Computed properties of TiSnPtTe6 (P3m1)

This crystal was modelled from TiSnPtSe6 (P3m1; itself made from PtSe2 by substitution) by replacing Se by Te.

Method
The geometry is from r2SCAN+D3(BJ) (our DFT code, 500 eV cutoff) under symmetry constraints. Values from the hybrid HSE06+D3(BJ) (our DFT code) and rVV10 (our DFT code) follow a separate relaxation.

Computing times, on virtual CPUs of a shared AMD EPYC server
Method | k-points | One run
r2SCAN+D3(BJ) (our DFT code) | 8×8×2 | 73 s on 1 CPU
rVV10 (our DFT code) | 8×8×2 | 55 s on 1 CPU
r2SCAN (our DFT code) | 8×8×2 | 57 s on 1 CPU
mBEEF (VASP) | 8×8×2 | not given
HSE06+D3(BJ) (our DFT code) | 8×8×2 | 2 min on 6 CPUs
One run is the wall time to compute the 9-atom cell from scratch, at fixed geometry with those k-points, plus any analysis of its bands, orbitals and charges, which differs between methods.

HSE06+D3(BJ) (our DFT code): In tests on layered crystals, this functional made a layer's own lattice about 1% too small, and put the layers about 3% too close. HSE06+D3(BJ) tends to make a metal's bands too wide and its moments too large, so a GGA is often nearer to measurement. The density of states is a broadened average over interpolated bands, and can be 20% or more from the value at the Fermi level itself.

Structure
The crystal is trigonal (P3m1). Its primitive cell in JSON:
{"lattice_angstrom": [[-2.0018, 3.4672, 0.0], [-2.0018, -3.4672, 0.0], [0.0, 0.0, 18.4285]], "species": ["Ti", "Te", "Te", "Te", "Te", "Te", "Te", "Sn", "Pt"], "fractional": [[0.0, 0.0, 0.988], [0.6667, 0.3333, 0.2449], [0.3333, 0.6667, 0.0734], [0.6667, 0.3333, 0.597], [0.3333, 0.6667, 0.4382], [0.6667, 0.3333, 0.9002], [0.3333, 0.6667, 0.7456], [0.0, 0.0, 0.3409], [0.0, 0.0, 0.6717]]}

Properties
Property | Method and value
Formation energy (eV/atom) | r2SCAN+D3(BJ) gives −0.446, HSE06+D3(BJ) gives −0.464, rVV10 gives −0.336
Volume per atom (Å³) | r2SCAN+D3(BJ) gives 28.42, HSE06+D3(BJ) gives 26.12, rVV10 gives 29.46
Bulk modulus (GPa) | HSE06+D3(BJ) gives 53, rVV10 gives 39
Density of states at E_F (states/eV per atom) | r2SCAN+D3(BJ) gives 0.40, HSE06+D3(BJ) gives 0.29, rVV10 gives 0.64

It has no band gap in r2SCAN+D3(BJ), and the states at the Fermi level are mainly Te p and Ti d. It has none in HSE06+D3(BJ) either.

Stability
At 0 K, r2SCAN+D3(BJ) finds no imaginary vibration at the zone centre.